Relaxed structures: Ga5N2As3

In Ga5N2As3 at 3 GPa, every As atom was replaced by P or Sb. Each began in the structure of Ga5N2As3, and the atoms and the lattice relaxed at 3 GPa within its symmetry.

Ga5N2P3 (Imm2), at 3 GPa, relaxed in r2SCAN (VASP):
{"group": "Imm2", "cell": {"a": 3.555, "b": 18.08, "c": 4.943}, "sites": [["Ga", "2a", 0, 0, 0.0345], ["Ga", "4d", 0, 0.2132, 0.9565], ["Ga", "4d", 0, 0.3844, 0.0364], ["N", "4d", 0, 0.291, 0.2414], ["P", "2b", 0, 0.5, 0.2506], ["P", "4d", 0, 0.1122, 0.2481]]}

Ga5N2P3 (Imm2), at 3 GPa, relaxed in PBEsol (VASP):
{"group": "Imm2", "cell": {"a": 3.539, "b": 18.055, "c": 4.924}, "sites": [["Ga", "2a", 0, 0, 0.0369], ["Ga", "4d", 0, 0.2136, 0.9546], ["Ga", "4d", 0, 0.3842, 0.0381], ["N", "4d", 0, 0.2907, 0.2414], ["P", "2b", 0, 0.5, 0.2499], ["P", "4d", 0, 0.1125, 0.2474]]}

Ga5N2Sb3 (Imm2), at 3 GPa, relaxed in r2SCAN (VASP):
{"group": "Imm2", "cell": {"a": 3.163, "b": 22.556, "c": 5.116}, "sites": [["Ga", "2a", 0, 0, 0.8451], ["Ga", "4d", 0, 0.2264, 0.0708], ["Ga", "4d", 0, 0.3722, 0.8593], ["N", "4d", 0, 0.2822, 0.7871], ["Sb", "2b", 0, 0.5, 0.8326], ["Sb", "4d", 0, 0.1214, 0.8189]]}

Ga5N2Sb3 (Imm2), at 3 GPa, relaxed in PBEsol (VASP):
{"group": "Imm2", "cell": {"a": 3.141, "b": 22.474, "c": 5.083}, "sites": [["Ga", "2a", 0, 0, 0.1552], ["Ga", "4d", 0, 0.227, 0.9268], ["Ga", "4d", 0, 0.3731, 0.1472], ["N", "4d", 0, 0.2826, 0.211], ["Sb", "2b", 0, 0.5, 0.1645], ["Sb", "4d", 0, 0.1213, 0.1802]]}
